Relaxed structures: AgGaTe2

In AgGaTe2, one Ag atom in 8 was replaced by Al, Ti or Mo. All runs used one cell of 32 atoms, in which the atoms and the lattice relaxed.

Al substituting for Ag in AgGaTe2 (I-42d), 1 in 8, relaxed in r2SCAN:
{"group": "I-4", "cell": {"a": 9.037, "c": 24.405}, "sites": [["Ag", "2a", 0, 0, 0], ["Ag", "2b", 0, 0, 0.5], ["Ag", "2c", 0, 0.5, 0.25], ["Ag", "8g", 0.2454, 0.2496, 0.8736], ["Al", "2d", 0, 0.5, 0.75], ["Ga", "4e", 0, 0, 0.2487], ["Ga", "4f", 0, 0.5, 0.0048], ["Ga", "8g", 0.2407, 0.7531, 0.8774], ["Te", "8g", 0.0046, 0.7388, 0.9405], ["Te", "8g", 0.0094, 0.7472, 0.4347], ["Te", "8g", 0.0115, 0.2555, 0.6893], ["Te", "8g", 0.0123, 0.2428, 0.1865]]}

Al substituting for Ag in AgGaTe2 (I-42d), 1 in 8, relaxed in PBEsol:
{"group": "I-4", "cell": {"a": 8.915, "c": 24.375}, "sites": [["Ag", "2a", 0, 0, 0], ["Ag", "2b", 0, 0, 0.5], ["Ag", "2c", 0, 0.5, 0.25], ["Ag", "8g", 0.2454, 0.2516, 0.8734], ["Al", "2d", 0, 0.5, 0.75], ["Ga", "4e", 0, 0, 0.2477], ["Ga", "4f", 0, 0.5, 0.0041], ["Ga", "8g", 0.2426, 0.7543, 0.8776], ["Te", "8g", 0.0014, 0.7415, 0.9401], ["Te", "8g", 0.0045, 0.7488, 0.4352], ["Te", "8g", 0.0074, 0.2456, 0.1866], ["Te", "8g", 0.0093, 0.2523, 0.6891]]}

Al substituting for Ag in AgGaTe2 (I-42d), 1 in 8, relaxed in r2SCAN+rVV10:
{"group": "I-4", "cell": {"a": 8.993, "c": 24.168}, "sites": [["Ag", "2a", 0, 0, 0], ["Ag", "2b", 0, 0, 0.5], ["Ag", "2c", 0, 0.5, 0.25], ["Ag", "8g", 0.2449, 0.2493, 0.8734], ["Al", "2d", 0, 0.5, 0.75], ["Ga", "4e", 0, 0, 0.2494], ["Ga", "4f", 0, 0.5, 0.0053], ["Ga", "8g", 0.2405, 0.7529, 0.8774], ["Te", "8g", 0.0041, 0.7388, 0.9407], ["Te", "8g", 0.0085, 0.7479, 0.4343], ["Te", "8g", 0.0107, 0.2552, 0.6892], ["Te", "8g", 0.012, 0.2424, 0.1869]]}

Ti substituting for Ag in AgGaTe2 (I-42d), 1 in 8, spin-polarized, relaxed in r2SCAN:
{"group": "I-4", "cell": {"a": 9.007, "c": 24.475}, "sites": [["Ag", "2a", 0, 0, 0], ["Ag", "2b", 0, 0, 0.5], ["Ag", "2c", 0, 0.5, 0.25], ["Ag", "8g", 0.2471, 0.248, 0.8745], ["Ga", "4e", 0, 0, 0.2484], ["Ga", "4f", 0, 0.5, 0.0009], ["Ga", "8g", 0.2488, 0.7511, 0.8766], ["Te", "8g", 0.0066, 0.7417, 0.4371], ["Te", "8g", 0.008, 0.7404, 0.9385], ["Te", "8g", 0.0094, 0.244, 0.6876], ["Te", "8g", 0.0114, 0.2419, 0.1871], ["Ti", "2d", 0, 0.5, 0.75]]}

Ti substituting for Ag in AgGaTe2 (I-42d), 1 in 8, spin-polarized, relaxed in PBEsol:
{"group": "I-4", "cell": {"a": 8.883, "c": 24.428}, "sites": [["Ag", "2a", 0, 0, 0], ["Ag", "2b", 0, 0, 0.5], ["Ag", "2c", 0, 0.5, 0.25], ["Ag", "8g", 0.2465, 0.2482, 0.8744], ["Ga", "4e", 0, 0, 0.2484], ["Ga", "4f", 0, 0.5, 0.0012], ["Ga", "8g", 0.2489, 0.7503, 0.8765], ["Te", "8g", 0.0034, 0.7448, 0.4369], ["Te", "8g", 0.0054, 0.743, 0.9386], ["Te", "8g", 0.0062, 0.2483, 0.6882], ["Te", "8g", 0.0091, 0.2447, 0.1871], ["Ti", "2d", 0, 0.5, 0.75]]}

Ti substituting for Ag in AgGaTe2 (I-42d), 1 in 8, spin-polarized, relaxed in r2SCAN+rVV10:
{"group": "I-4", "cell": {"a": 8.955, "c": 24.307}, "sites": [["Ag", "2a", 0, 0, 0], ["Ag", "2b", 0, 0, 0.5], ["Ag", "2c", 0, 0.5, 0.25], ["Ag", "8g", 0.2468, 0.2481, 0.8743], ["Ga", "4e", 0, 0, 0.2486], ["Ga", "4f", 0, 0.5, 0.0009], ["Ga", "8g", 0.2489, 0.249, 0.1233], ["Te", "8g", 0.0059, 0.7421, 0.437], ["Te", "8g", 0.0075, 0.7408, 0.9384], ["Te", "8g", 0.009, 0.2443, 0.6876], ["Te", "8g", 0.0113, 0.2422, 0.1872], ["Ti", "2d", 0, 0.5, 0.75]]}

Mo substituting for Ag in AgGaTe2 (I-42d), 1 in 8, relaxed in r2SCAN:
{"group": "I-4", "cell": {"a": 8.958, "c": 24.549}, "sites": [["Ag", "2a", 0, 0, 0], ["Ag", "2b", 0, 0, 0.5], ["Ag", "2c", 0, 0.5, 0.25], ["Ag", "8g", 0.2456, 0.7542, 0.1254], ["Ga", "4e", 0, 0, 0.2495], ["Ga", "4f", 0, 0.5, 0.0023], ["Ga", "8g", 0.2465, 0.7466, 0.8758], ["Mo", "2d", 0, 0.5, 0.75], ["Te", "8g", 0.0046, 0.2581, 0.6899], ["Te", "8g", 0.0069, 0.7437, 0.436], ["Te", "8g", 0.0078, 0.7397, 0.9393], ["Te", "8g", 0.014, 0.2412, 0.1871]]}

Mo substituting for Ag in AgGaTe2 (I-42d), 1 in 8, relaxed in PBEsol:
{"group": "I-4", "cell": {"a": 8.846, "c": 24.503}, "sites": [["Ag", "2a", 0, 0, 0], ["Ag", "2b", 0, 0, 0.5], ["Ag", "2c", 0, 0.5, 0.25], ["Ag", "8g", 0.2441, 0.7546, 0.1254], ["Ga", "4e", 0, 0, 0.2497], ["Ga", "4f", 0, 0.5, 0.0023], ["Ga", "8g", 0.2458, 0.2529, 0.6241], ["Mo", "2d", 0, 0.5, 0.75], ["Te", "8g", 0.0007, 0.2602, 0.6897], ["Te", "8g", 0.0035, 0.7465, 0.4361], ["Te", "8g", 0.0052, 0.7422, 0.9392], ["Te", "8g", 0.0124, 0.2438, 0.1873]]}

Mo substituting for Ag in AgGaTe2 (I-42d), 1 in 8, relaxed in r2SCAN+rVV10:
{"group": "I-4", "cell": {"a": 8.905, "c": 24.382}, "sites": [["Ag", "2a", 0, 0, 0], ["Ag", "2b", 0, 0, 0.5], ["Ag", "2c", 0, 0.5, 0.25], ["Ag", "8g", 0.2454, 0.7545, 0.1258], ["Ga", "4e", 0, 0, 0.2498], ["Ga", "4f", 0, 0.5, 0.0024], ["Ga", "8g", 0.2464, 0.2531, 0.6241], ["Mo", "2d", 0, 0.5, 0.75], ["Te", "8g", 0.0043, 0.2573, 0.6897], ["Te", "8g", 0.006, 0.7441, 0.4359], ["Te", "8g", 0.0074, 0.74, 0.9392], ["Te", "8g", 0.0141, 0.2413, 0.1873]]}
